Computed properties of NaSbTe2 (P4mm)

NaSbTe2 was built from LiSbTe2 (P4mm) by replacing Li by Na.

Method
Structure relaxed by HSE06 in the program VASP. Also run on that structure: RPA@r2SCAN (VASP). Relaxed separately: r2SCAN (VASP).

Computing times, on virtual CPUs of a shared Intel Xeon server
Method | k-points | One run
HSE06 (VASP) | 6×6×4 | not given
r2SCAN (VASP) | 7×7×4 | not given
SCAN (GPAW) | 7×7×4 | 78 s on 2 CPUs
TASK (GPAW) | 7×7×4 | 51 s on 2 CPUs
sX-LDA (VASP) | 4×4×3 | not given
RPA@r2SCAN (VASP) | n/a | not given
One run is the wall time to compute the 4-atom cell from scratch, at fixed geometry with those k-points, plus any analysis of its bands, orbitals and charges, which differs between methods. Semilocal runs correct the energies, forces and stresses of HSE06 (VASP) and sX-LDA (VASP) for a coarse k-mesh, and a single run's time leaves them out. The RPA's time for a cell covers about twenty starts of its program, on the primitive cell and several k-meshes, which count as one run.

A machine-learned potential finds that this structure, once disturbed, distorts and gains at least 17 meV per atom. Spin-orbit coupling is left out of the properties listed below, though the crystal holds Sb and Te. The RPA's numerical error is about 5 meV per atom in a crystal with a clear gap and 15 in one without, or at times three times that, so it doesn't resolve smaller differences.

Structure
{"space_group": "P4mm (No. 99)", "abc_angstrom": [4.381, 4.381, 6.704], "angles": [90, 90, 90], "sites": [["Na", "1a", 0, 0, 0.0082], ["Sb", "1b", 0.5, 0.5, 0.4409], ["Te", "1a", 0, 0, 0.5173], ["Te", "1b", 0.5, 0.5, 0.0371]]}

Na has 6 Te at 3.10 to 3.41 Å; Sb has 5 Te at 2.71 to 3.14 Å.

Properties
Property | Method and value
Band gap (eV) | HSE06 gives 0.31, r2SCAN gives 0.21
Formation energy (eV/atom) | HSE06 gives −0.467, r2SCAN gives −0.512, RPA@r2SCAN gives −0.492
Volume per atom (Å³) | HSE06 gives 32.16, r2SCAN gives 32.30

In HSE06 the gap is direct; the valence edge is mainly Te p and Sb s. The hybrid sX-LDA in the program VASP disagrees on the volume per atom, giving 29.78 Å³.

Experiment
A sample of this composition has been made, with a cell that fits Fm-3m (Eisenmann et al., 1979).

Stability
At 0 K, PBEsol in the program Quantum ESPRESSO finds it unstable, with imaginary vibration at the zone centre (down to 57i cm⁻¹).